Relaxed structures: CuAlTe2

The amount of Ge in CuAlTe2 was varied, by putting it in place of one Te atom in cells of 32, 16 and 8 atoms. In each cell the atoms and the lattice relaxed.

CuAlTe2 (I-42d), relaxed in optB88-vdW (VASP):
{"group": "I-42d", "cell": {"a": 6.09, "c": 12.097}, "sites": [["Al", "4b", 0, 0, 0.5], ["Cu", "4a", 0, 0, 0], ["Te", "8d", 0.2418, 0.75, 0.125]]}

CuAlTe2 (I-42d), relaxed in CAM-B3LYP (VASP):
{"group": "I-42d", "cell": {"a": 6.073, "c": 12.057}, "sites": [["Al", "4b", 0, 0, 0.5], ["Cu", "4a", 0, 0, 0], ["Te", "8d", 0.2496, 0.75, 0.125]]}

Ge substituting for Te in CuAlTe2 (I-42d), 6.25% Ge, relaxed in r2SCAN (our DFT code):
32
Lattice="5.9815 -6.033 -0.0481 -5.9815 -6.033 0.0481 0.0948 -6.033 -12.0012" pbc="T T T"
Cu 0.103 -6.052 -11.978
Al -2.844 -15.087 -11.92
Te 1.572 -13.574 -10.518
Te -1.357 -10.606 -10.504
Te 1.555 -7.561 -10.494
Te 4.729 -10.567 -10.443
Al 3.098 -12.067 -8.99
Cu 0.056 -9.053 -9.028
Cu 0.215 -15.049 -8.887
Al -3.029 -11.936 -8.892
Te -1.462 -13.646 -7.502
Ge -4.427 -10.463 -7.465
Te 1.555 -10.52 -7.513
Te -1.41 -7.613 -7.476
Cu -3.087 -9.016 -6.09
Al 0.157 -5.903 -6.086
Al 0.011 -12.067 -6.035
Cu 3.054 -9.053 -5.998
Te -1.62 -10.567 -4.583
Te 1.554 -7.561 -4.532
Te -4.444 -7.541 -4.46
Te -1.515 -4.573 -4.474
Al -0.028 -9.054 -3.058
Cu 3.007 -6.052 -3.047
Cu -2.986 -6.035 -2.959
Al 0.01 -3.042 -2.987
Te 1.462 -10.621 -1.53
Te -1.484 -7.513 -1.488
Te 4.498 -7.497 -1.536
Te 1.552 -4.588 -1.495
Cu 0.019 -6.035 -0.018
Al -2.977 -3.042 0.01

Ge substituting for Te in CuAlTe2 (I-42d), 6.25% Ge, relaxed in PBEsol (our DFT code):
32
Lattice="5.9396 -5.9748 -0.0451 -5.9396 -5.9748 0.0451 0.0885 -5.9748 -11.9538" pbc="T T T"
Al -2.836 -14.948 -11.874
Cu 0.099 -6 -11.93
Te 1.534 -13.445 -10.476
Te -1.325 -10.514 -10.458
Te 4.706 -10.474 -10.407
Te 1.523 -7.484 -10.442
Cu 0.052 -8.967 -8.992
Cu 0.176 -14.893 -8.885
Al 3.072 -11.955 -8.949
Al -3.022 -11.799 -8.843
Te -1.464 -13.539 -7.479
Te 1.54 -10.394 -7.482
Ge -4.399 -10.283 -7.437
Te -1.395 -7.564 -7.441
Al 0.163 -5.824 -6.076
Al 0.008 -11.955 -6.016
Cu 3.029 -8.967 -5.973
Cu -3.035 -8.918 -6.034
Te -1.626 -10.474 -4.558
Te 1.558 -7.484 -4.523
Te -1.534 -4.539 -4.462
Te -4.393 -7.47 -4.443
Al -0.024 -8.973 -3.045
Cu 2.981 -6 -3.035
Al 0.001 -3.019 -2.979
Cu -2.969 -5.983 -2.943
Te 1.454 -10.545 -1.516
Te -1.474 -7.425 -1.483
Te 4.466 -7.403 -1.528
Te 1.538 -4.571 -1.495
Cu 0.021 -5.983 -0.023
Al -2.949 -3.019 0.013

Ge substituting for Te in CuAlTe2 (I-42d), 6.25% Ge, relaxed in HSE06 (our DFT code) (doubtful: this method may have relaxed the cell to another structure than the given one):
32
Lattice="5.9479 -6.1719 -0.1067 -5.9479 -6.1719 0.1067 0.213 -6.1719 -11.8486" pbc="T T T"
Cu 0.222 -6.163 -11.805
Al -2.599 -15.437 -11.683
Te 1.716 -13.839 -10.402
Te -1.303 -10.848 -10.39
Te 1.675 -7.803 -10.408
Te 4.953 -10.765 -10.207
Al 3.218 -12.296 -8.906
Cu 0.125 -9.269 -8.911
Al -2.862 -12.331 -8.823
Cu 0.595 -15.309 -8.537
Te -1.343 -13.954 -7.394
Te 1.62 -10.799 -7.432
Te -1.365 -7.782 -7.363
Ge -4.328 -11.003 -7.325
Cu -3.302 -9.137 -6.221
Al 0.023 -12.296 -5.958
Cu 3.115 -9.269 -5.953
Al 0.154 -6.159 -5.934
Te -1.713 -10.765 -4.657
Te 1.565 -7.803 -4.456
Te -4.424 -7.667 -4.355
Te -1.405 -4.676 -4.367
Al -0.109 -9.265 -3.074
Cu 3.018 -6.163 -3.059
Cu -2.956 -6.126 -2.879
Al 0.082 -3.08 -2.92
Te 1.401 -10.823 -1.56
Te 4.488 -7.695 -1.561
Te -1.46 -7.702 -1.454
Te 1.627 -4.651 -1.455
Al 2.945 -9.251 -0.096
Cu 0.036 -6.126 -0.03

Ge substituting for Te in CuAlTe2 (I-42d), 12.5% Ge, relaxed in r2SCAN (our DFT code):
16
Lattice="-3.0765 3.0508 6.0051 2.8428 -3.0576 5.8907 5.8814 6.07 -0.1218" pbc="T T T"
Cu 0.029 -0.003 0.036
Cu 5.803 3.023 2.841
Al 2.755 0.047 2.997
Cu 0.106 3.072 3.105
Ge 1.383 1.539 4.405
Te 4.345 4.476 4.375
Cu 2.648 3.083 5.74
Al 5.764 -0.028 5.818
Al 0.039 0.101 5.913
Te 4.145 1.523 7.248
Te 4.218 7.504 7.337
Te 1.312 4.505 7.406
Te 1.505 -1.553 7.499
Al 5.716 3.035 8.799
Te 4.2 4.574 10.319
Te 1.25 1.426 10.361

Ge substituting for Te in CuAlTe2 (I-42d), 12.5% Ge, relaxed in PBEsol (our DFT code):
16
Lattice="-3.0385 2.9837 6.0046 2.881 -2.9918 5.9284 5.8753 5.9318 -0.0854" pbc="T T T"
Al 2.894 5.932 2.941
Al 2.762 0.088 3.049
Cu 0.033 2.98 3.053
Ge 1.41 1.637 4.429
Te 4.383 4.349 4.424
Cu 2.779 2.976 5.842
Al 0.073 0.151 5.906
Al -0.106 5.909 5.946
Cu -3.018 2.964 6.039
Te 4.2 1.444 7.336
Te 1.4 4.38 7.435
Te 4.239 7.357 7.403
Te 1.517 -1.518 7.478
Cu 2.784 5.92 8.893
Te 1.296 1.363 10.395
Te 4.262 4.485 10.375

Ge substituting for Te in CuAlTe2 (I-42d), 12.5% Ge, relaxed in HSE06 (our DFT code) (doubtful: this method may have relaxed the cell to another structure than the given one):
16
Lattice="-3.1224 3.1365 5.9618 2.6975 -3.1308 5.7455 5.8282 6.2716 -0.209" pbc="T T T"
Cu 0.05 0.045 0.026
Cu 5.686 3.176 2.716
Al 2.714 0.01 2.784
Cu 0.292 3.264 3.241
Ge 1.288 1.353 4.298
Te 4.205 4.63 4.258
Cu 2.261 3.257 5.374
Al 5.559 0.071 5.649
Al -0.054 -0.003 5.897
Te 3.913 1.668 6.992
Te 4.093 7.693 7.124
Te 1.163 4.683 7.264
Te 1.466 -1.596 7.503
Al 5.499 3.184 8.57
Te 3.992 4.71 10.106
Te 1.091 1.536 10.177

Ge substituting for Te in CuAlTe2 (I-42d), 25% Ge, relaxed in r2SCAN (our DFT code):
8
Lattice="-5.5777 0 0.4893 0 6.4832 0 -2.2994 -3.2416 -5.2978" pbc="T T T"
Al -4.977 0.077 -5.024
Te -6.843 1.547 -3.765
Te -3.578 -1.694 -3.57
Al -5.444 3.318 -2.311
Cu -2.175 0.15 -2.201
Ge -1.272 4.672 -1.263
Te -4.061 1.505 -1.019
Cu -0.37 0.15 -0.325

Ge substituting for Te in CuAlTe2 (I-42d), 25% Ge, relaxed in PBEsol (our DFT code):
8
Lattice="-5.5162 0 0.5374 0 6.4705 0 -2.2193 -3.2353 -5.1949" pbc="T T T"
Al -4.846 0.075 -4.887
Te -6.761 1.509 -3.665
Te -3.463 -1.726 -3.456
Cu -2.135 0.191 -2.16
Al -5.378 3.31 -2.233
Ge -1.244 4.684 -1.232
Te -4.002 1.472 -0.963
Cu -0.353 0.191 -0.304

Ge substituting for Te in CuAlTe2 (I-42d), 25% Ge, relaxed in optB88-vdW (VASP):
8
Lattice="-5.6162 0 0.5009 0 6.5473 0 -2.307 -3.2736 -5.3302" pbc="T T T"
Al -4.991 0.075 -5.047
Te -6.884 1.549 -3.789
Te -3.597 -1.725 -3.58
Al -5.49 3.349 -2.322
Cu -2.181 0.168 -2.212
Ge -1.279 4.718 -1.27
Te -4.087 1.52 -1.019
Cu -0.377 0.168 -0.328

Ge substituting for Te in CuAlTe2 (I-42d), 25% Ge, relaxed in r2SCAN+D3(BJ) (our DFT code):
8
Lattice="-5.5408 0 0.4949 0 6.4537 0 -2.2744 -3.2269 -5.2471" pbc="T T T"
Al -4.929 0.075 -4.965
Te -6.797 1.534 -3.729
Te -3.54 -1.693 -3.523
Al -5.408 3.302 -2.287
Cu -2.154 0.16 -2.18
Ge -1.261 4.65 -1.25
Te -4.032 1.492 -1.002
Cu -0.368 0.16 -0.319

Ge substituting for Te in CuAlTe2 (I-42d), 25% Ge, relaxed in CAM-B3LYP (VASP):
8
Lattice="-5.5204 0 0.4813 0 6.5295 0 -2.2906 -3.2648 -5.38" pbc="T T T"
Al -4.92 0.063 -5.1
Te -6.745 1.544 -3.842
Te -3.591 -1.721 -3.627
Al -5.416 3.327 -2.368
Cu -2.182 0.154 -2.25
Ge -1.263 4.7 -1.285
Te -4.023 1.573 -1.044
Cu -0.344 0.154 -0.319

Ge substituting for Te in CuAlTe2 (I-42d), 25% Ge, relaxed in HSE06 (our DFT code):
8
Lattice="-5.5564 0 0.5328 0 6.5326 0 -2.2475 -3.2663 -5.2786" pbc="T T T"
Al -4.881 0.065 -4.975
Te -6.771 1.52 -3.742
Te -3.546 -1.747 -3.51
Al -5.436 3.331 -2.277
Cu -2.171 0.186 -2.206
Ge -1.256 4.719 -1.253
Te -4.035 1.539 -0.987
Cu -0.342 0.186 -0.3
